Crystal record: HfZrTa2Se8 (P2/m)

HfZrTa2Se8 was built from HfZrTa2Te8 (P2/m; itself made from ZrTaTe4 by substitution) by replacing Te by Se.

The geometry is from PBE+D3(BJ) (VASP, 450 eV cutoff) under symmetry constraints.

Computing times, on virtual CPUs of a shared server
Method | k-points | Work | Runs | Total CPU time
PBE+D3(BJ) (VASP) | 5×9×3 or 6×10×3 | 3 cells of 12 atoms, relaxed | 20 | 82 min
r2SCAN+rVV10 (VASP) | 5×9×3 or 6×10×3 | 3 cells of 12 atoms, fixed geometry | 3 | 70 min
This crystal was computed as one of a series. A total includes any relaxation, mostly from another method's geometry, and further runs for band edges, spin states, other properties or references, whose cells and meshes can differ.

The density of states is a broadened average over interpolated bands, and can be 20% or more from the value at the Fermi level itself.

data_HfZrTa2Se8
_symmetry_space_group_name_H-M 'P2/m'
_symmetry_Int_Tables_number 10
_cell_length_a 6.197
_cell_length_b 3.581
_cell_length_c 12.155
_cell_angle_alpha 90
_cell_angle_beta 90.04
_cell_angle_gamma 90
loop_
_atom_site_label
_atom_site_fract_x
_atom_site_fract_y
_atom_site_fract_z
Zr1 0 0 0.5
Se1 0.8334 0.5 0.1324
Se2 0.1691 0.5 0.3631
Se3 0.3356 0 0.6361
Se4 0.3333 0 0.1323
Hf1 0.5 0.5 0.5
Ta1 0 0 0
Ta2 0.5 0.5 0

Method | Formation energy (eV/atom) | Volume per atom (Å³) | Density of states within 0.4 eV of E_F (states/eV per atom)
PBE+D3(BJ) | −1.035 | 22.48 | 0.37

It has no band gap in PBE+D3(BJ).